Relaxed structures: Ga2SiSe

The Si and Se atoms of Ga2SiSe were arranged in different patterns on the sites that they share. All patterns used one cell of 16 atoms with 8 of these sites, and the atoms and the lattice relaxed.

Ga2SiSe (Fdd2), relaxed in r2SCAN (VASP):
{"group": "Fdd2", "cell": {"a": 8.031, "b": 8.033, "c": 11.472}, "sites": [["Ga", "16b", 0.0132, 0.2635, 0.6249], ["Se", "8a", 0, 0, 0.75], ["Si", "8a", 0, 0, 0.2501]]}

Ga2SiSe (Fdd2), relaxed in PBEsol (GPAW):
{"group": "Fdd2", "cell": {"a": 8.052, "b": 8.058, "c": 11.5}, "sites": [["Ga", "16b", 0.012, 0.262, 0.625], ["Se", "8a", 0, 0, 0.75], ["Si", "8a", 0, 0, 0.25]]}

Ga2SiSe (Fdd2), relaxed in vdW-DF-cx (SIESTA):
{"group": "Fdd2", "cell": {"a": 8.1, "b": 8.106, "c": 11.603}, "sites": [["Ga", "16b", 0.0137, 0.2638, 0.625], ["Se", "8a", 0, 0, 0.75], ["Si", "8a", 0, 0, 0.25]]}

Ga2SiSe (Pmm2), relaxed in r2SCAN (VASP):
{"group": "Pmm2", "cell": {"a": 4.084, "b": 4.084, "c": 5.549}, "sites": [["Ga", "1b", 0, 0.5, 0.2801], ["Ga", "1c", 0.5, 0, 0.7197], ["Se", "1a", 0, 0, 0.0001], ["Si", "1d", 0.5, 0.5, 0.5001]]}

Ga2SiSe (Pmm2), relaxed in PBEsol (GPAW):
{"group": "Pmm2", "cell": {"a": 4.104, "b": 4.106, "c": 5.538}, "sites": [["Ga", "1b", 0, 0.5, 0.2786], ["Ga", "1c", 0.5, 0, 0.7214], ["Se", "1a", 0, 0, 0], ["Si", "1d", 0.5, 0.5, 0.5001]]}

Ga2SiSe (Pmm2), relaxed in r2SCAN-L (VASP):
{"group": "Pmm2", "cell": {"a": 4.085, "b": 4.096, "c": 5.574}, "sites": [["Ga", "1b", 0, 0.5, 0.2808], ["Ga", "1c", 0.5, 0, 0.7189], ["Se", "1a", 0, 0, 0.0002], ["Si", "1d", 0.5, 0.5, 0.5002]]}

Ga2SiSe (Pmm2), relaxed in vdW-DF-cx (SIESTA):
{"group": "Pmm2", "cell": {"a": 4.133, "b": 4.135, "c": 5.575}, "sites": [["Ga", "1b", 0, 0.5, 0.2808], ["Ga", "1c", 0.5, 0, 0.7192], ["Se", "1a", 0, 0, 0], ["Si", "1d", 0.5, 0.5, 0.5001]]}

Ga2SiSe (Aem2), relaxed in PBEsol (GPAW):
{"group": "Aem2", "cell": {"a": 8.094, "b": 8.127, "c": 11.373}, "sites": [["Ga", "4c", 0.0108, 0.25, 0.1164], ["Ga", "4c", 0.4885, 0.25, 0.132], ["Ga", "8d", 0.2302, 0.0123, 0.3745], ["Se", "4b", 0.5, 0, 0.4962], ["Se", "4c", 0.251, 0.25, 0.7498], ["Si", "4a", 0, 0, 0.0073], ["Si", "4c", 0.246, 0.25, 0.2492]]}

Ga2SiSe (Aem2), relaxed in r2SCAN-L (VASP):
{"group": "Aem2", "cell": {"a": 8.089, "b": 8.113, "c": 11.397}, "sites": [["Ga", "4c", 0.0137, 0.25, 0.1144], ["Ga", "4c", 0.4877, 0.25, 0.1336], ["Ga", "8d", 0.2281, 0.0146, 0.3744], ["Se", "4b", 0.5, 0, 0.4971], ["Se", "4c", 0.2509, 0.25, 0.7502], ["Si", "4a", 0, 0, 0.007], ["Si", "4c", 0.2454, 0.25, 0.2489]]}

Ga2SiSe (Aem2), relaxed in vdW-DF-cx (SIESTA):
{"group": "Aem2", "cell": {"a": 8.148, "b": 8.179, "c": 11.464}, "sites": [["Ga", "4c", 0.0133, 0.25, 0.1152], ["Ga", "4c", 0.4882, 0.25, 0.133], ["Ga", "8d", 0.228, 0.0145, 0.3746], ["Se", "4b", 0.5, 0, 0.4958], ["Se", "4c", 0.2494, 0.25, 0.75], ["Si", "4a", 0, 0, 0.0078], ["Si", "4c", 0.2458, 0.25, 0.2489]]}

Ga2SiSe (Cm), relaxed in r2SCAN (VASP):
{"group": "Cm", "cell": {"a": 6.985, "b": 4.046, "c": 6.969, "beta": 109.43}, "sites": [["Ga", "2a", 0.114, 0, 0.3421], ["Ga", "2a", 0.1384, 0.5, 0.9156], ["Se", "2a", 0.0036, 0.5, 0.5113], ["Si", "2a", 0.494, 0.5, 0.9809]]}

Ga2SiSe (Cm), relaxed in PBEsol (GPAW):
{"group": "Cm", "cell": {"a": 7.026, "b": 4.066, "c": 6.951, "beta": 109.59}, "sites": [["Ga", "2a", 0.115, 0, 0.345], ["Ga", "2a", 0.1375, 0.5, 0.9129], ["Se", "2a", 0.0041, 0.5, 0.5123], ["Si", "2a", 0.4934, 0.5, 0.9799]]}
